Crystal record: BaCu2Al (P63/mmc)

The starting structure is a calculated one from the Alexandria database (agm002329256).

The geometry is from r2SCAN (our DFT code, 500 eV cutoff) under symmetry constraints. Values from the hybrid HSE06 (our DFT code) and PBEsol (our DFT code) follow a separate relaxation.

Computing times, on virtual CPUs of a shared AMD EPYC server
Method | k-points | One run
r2SCAN (our DFT code) | 10×10×3 | 56 s on 1 CPU
PBEsol (our DFT code) | 10×10×3 | 27 s on 1 CPU
MS0 (VASP) | 10×10×3 | not given
r2SCAN+D3(BJ)-ATM (our DFT code) | 10×10×3 | 31 s on 1 CPU
HSE06 (our DFT code) | 8×8×3 | 52 s on 6 CPUs
One run is the wall time to compute the 8-atom cell from scratch, at fixed geometry with those k-points, plus any analysis of its bands, orbitals and charges, which differs between methods.

The resistivity is only the part that phonons cause in a perfect, ordered crystal, by the Boltzmann equation with harmonic phonons and no thermal expansion. In tests, half of 74 compounds measured 1.1 to 2 times r2SCAN's value, or 1.2 to 2.1 times PBEsol's, in part from their defects. A quarter measured more, carbides often several times as much, and a few about a third less than was computed. The mean over directions is the inverse of the mean conductivity, and is near a polycrystal's value. HSE06 tends to make a metal's bands too wide and its moments too large, so a GGA is often nearer to measurement. The density of states is a broadened average over interpolated bands, and can be 20% or more from the value at the Fermi level itself.

The crystal is hexagonal (P63/mmc). Its primitive cell in extended XYZ format, in Å:
8
Lattice="4.3063 0 0 -2.1532 3.7294 0 0 0 11.4354" pbc="T T T"
Al 0 0 0
Al 0 0 5.718
Cu 0 2.486 6.022
Cu 2.153 1.243 5.413
Cu 2.153 1.243 0.304
Cu 0 2.486 11.131
Ba 0 2.486 2.859
Ba 2.153 1.243 8.577

Formation energy (eV/atom): r2SCAN gives −0.227, HSE06 gives −0.216, PBEsol gives −0.191
Volume per atom (Å³): r2SCAN gives 22.96, HSE06 gives 23.57, PBEsol gives 22.22
Resistivity from phonons at 300 K (mean over directions), in μΩ cm: r2SCAN gives 21.2, PBEsol gives 22.1
Bulk modulus (GPa): PBEsol gives 54
Density of states at E_F (states/eV per atom): r2SCAN gives 0.51, HSE06 gives 0.48, PBEsol gives 0.56

It has no band gap in r2SCAN. It has none in HSE06 either.

At 0 K, r2SCAN finds no imaginary vibration in a supercell of 256 atoms.